Relaxed structures: Ga3AlO6

In Ga3AlO6, one Ga atom in 9 (site 3 of 3) was replaced by Si or Sc. All runs used one cell of 30 atoms, in which the atoms and the lattice relaxed.

Si substituting for Ga (site 3 of 3) in Ga3AlO6 (Cm), 1 in 9, relaxed in PBEsol (VASP):
30
Lattice="-1.3687 -2.9978 5.5869 -4.7626 -1.5082 -5.6063 6.1345 -4.5103 0.0079" pbc="T T T"
O 0.959 -4.521 -4.154
Ga -3.238 -3.026 -3.805
O -1.337 -3.009 -3.022
O 2.803 -6.013 -2.399
O -3.357 -4.497 -2.388
Al -1.509 -4.523 -1.751
Al -1.503 -1.529 -1.763
O 0.34 -7.504 -1.504
O 0.323 -4.49 -1.431
Ga 1.358 -5.996 -1.179
Ga -4.8 -4.514 -1.173
Ga 1.397 -3.012 -1.152
O 4.355 -4.512 -0.725
O -1.828 -6.001 -0.646
O -1.815 -3.009 -0.486
O 1.853 -5.983 0.598
O -4.304 -4.537 0.603
O 1.934 -2.997 0.622
Ga 4.693 -4.518 1.1
Si -1.398 -3.008 1.125
Ga -1.438 -6.002 1.155
O -0.485 -4.367 1.401
O -0.493 -1.641 1.377
Ga 1.507 -7.511 1.736
Ga 1.544 -4.493 1.778
O -2.606 -3.016 2.294
O 3.435 -4.504 2.506
O 1.432 -6.023 3.164
Al 3.261 -5.961 3.831
O -1.036 -4.527 4.117

Sc substituting for Ga (site 3 of 3) in Ga3AlO6 (Cm), 1 in 9, relaxed in PBEsol (VASP):
30
Lattice="-1.4246 -3.0133 5.724 -4.5975 -1.5076 -5.6512 6.025 -4.5248 -0.0752" pbc="T T T"
O 1.004 -4.521 -4.274
Ga -3.119 -3.007 -3.872
O -1.249 -3.02 -3.21
O 2.716 -6.044 -2.506
O -3.282 -4.533 -2.454
Al -1.442 -4.53 -1.851
Al -1.471 -1.48 -1.785
O 0.391 -4.538 -1.474
O 0.376 -7.547 -1.438
Ga 1.404 -6.045 -1.155
Ga 1.37 -3.007 -1.178
Ga -4.592 -4.512 -1.099
O -1.795 -3.021 -0.811
O -1.799 -6.025 -0.687
O 4.182 -4.53 -0.677
O 1.952 -6.069 0.629
O 1.867 -3.018 0.602
O -4.059 -4.475 0.691
Ga -1.438 -6.043 1.114
Ga 4.586 -4.516 1.109
Sc -1.573 -3.018 1.118
O -0.405 -4.551 1.424
O -0.403 -1.488 1.451
Ga 1.466 -4.53 1.79
Ga 1.427 -7.535 1.857
O 3.336 -4.526 2.511
O -2.769 -3.003 2.725
O 1.292 -6.008 3.236
Al 3.117 -6.051 3.911
O -1.047 -4.494 4.269
